Relaxed structures: Cd4ZnSeTe4

In Cd4ZnSeTe4, every Zn atom was replaced by Be, Mg, Mn or Hg. Each began in the structure of Cd4ZnSeTe4, and the atoms and the lattice relaxed within its symmetry.

Cd4ZnSeTe4 (R3m), relaxed in HSE06 (our DFT code):
{"group": "R3m", "cell": {"a": 4.52, "c": 55.531}, "sites": [["Cd", "3a", 0, 0, 0.1996], ["Cd", "3a", 0, 0, 0.4009], ["Cd", "3a", 0, 0, 0.6025], ["Cd", "3a", 0, 0, 0.9977], ["Se", "3a", 0, 0, 0.6504], ["Te", "3a", 0, 0, 0.0489], ["Te", "3a", 0, 0, 0.2505], ["Te", "3a", 0, 0, 0.452], ["Te", "3a", 0, 0, 0.8477], ["Zn", "3a", 0, 0, 0.7997]]}

Cd4ZnSeTe4 (R3m), relaxed in WC (SIESTA):
{"group": "R3m", "cell": {"a": 4.452, "c": 54.824}, "sites": [["Cd", "3a", 0, 0, 0.1998], ["Cd", "3a", 0, 0, 0.401], ["Cd", "3a", 0, 0, 0.6029], ["Cd", "3a", 0, 0, 0.9975], ["Se", "3a", 0, 0, 0.6507], ["Te", "3a", 0, 0, 0.0487], ["Te", "3a", 0, 0, 0.2506], ["Te", "3a", 0, 0, 0.452], ["Te", "3a", 0, 0, 0.8474], ["Zn", "3a", 0, 0, 0.7993]]}

Cd4BeSeTe4 (R3m), relaxed in PBEsol (our DFT code):
{"group": "R3m", "cell": {"a": 4.399, "c": 54.5}, "sites": [["Be", "3a", 0, 0, 0.1999], ["Cd", "3a", 0, 0, 0.0014], ["Cd", "3a", 0, 0, 0.3979], ["Cd", "3a", 0, 0, 0.5965], ["Cd", "3a", 0, 0, 0.8022], ["Se", "3a", 0, 0, 0.3498], ["Te", "3a", 0, 0, 0.1556], ["Te", "3a", 0, 0, 0.5452], ["Te", "3a", 0, 0, 0.7513], ["Te", "3a", 0, 0, 0.9501]]}

Cd4BeSeTe4 (R3m), relaxed in r2SCAN (our DFT code):
{"group": "R3m", "cell": {"a": 4.444, "c": 55.061}, "sites": [["Be", "3a", 0, 0, 0.1996], ["Cd", "3a", 0, 0, 0.0015], ["Cd", "3a", 0, 0, 0.3978], ["Cd", "3a", 0, 0, 0.5967], ["Cd", "3a", 0, 0, 0.8022], ["Se", "3a", 0, 0, 0.3499], ["Te", "3a", 0, 0, 0.1555], ["Te", "3a", 0, 0, 0.5454], ["Te", "3a", 0, 0, 0.7512], ["Te", "3a", 0, 0, 0.9502]]}

Cd4MnSeTe4 (R3m), spin-polarized, not the ground state, relaxed in PBEsol (our DFT code):
{"group": "R3m", "cell": {"a": 4.503, "c": 54.856}, "sites": [["Cd", "3a", 0, 0, 0.2001], ["Cd", "3a", 0, 0, 0.4004], ["Cd", "3a", 0, 0, 0.6027], ["Cd", "3a", 0, 0, 0.9974], ["Mn", "3a", 0, 0, 0.7992], ["Se", "3a", 0, 0, 0.6507], ["Te", "3a", 0, 0, 0.0487], ["Te", "3a", 0, 0, 0.251], ["Te", "3a", 0, 0, 0.4516], ["Te", "3a", 0, 0, 0.848]]}

Cd4MnSeTe4 (R3m), spin-polarized, not the ground state, relaxed in r2SCAN (our DFT code):
{"group": "R3m", "cell": {"a": 4.553, "c": 55.593}, "sites": [["Cd", "3a", 0, 0, 0.2005], ["Cd", "3a", 0, 0, 0.3999], ["Cd", "3a", 0, 0, 0.6028], ["Cd", "3a", 0, 0, 0.9973], ["Mn", "3a", 0, 0, 0.7995], ["Se", "3a", 0, 0, 0.6506], ["Te", "3a", 0, 0, 0.0484], ["Te", "3a", 0, 0, 0.2514], ["Te", "3a", 0, 0, 0.4509], ["Te", "3a", 0, 0, 0.8487]]}

Cd4HgSeTe4 (R3m), relaxed in WC (SIESTA):
{"group": "R3m", "cell": {"a": 4.521, "c": 55.307}, "sites": [["Cd", "3a", 0, 0, 0.2019], ["Cd", "3a", 0, 0, 0.3983], ["Cd", "3a", 0, 0, 0.6034], ["Cd", "3a", 0, 0, 0.9965], ["Hg", "3a", 0, 0, 0.7998], ["Se", "3a", 0, 0, 0.6509], ["Te", "3a", 0, 0, 0.0473], ["Te", "3a", 0, 0, 0.2524], ["Te", "3a", 0, 0, 0.4489], ["Te", "3a", 0, 0, 0.8505]]}
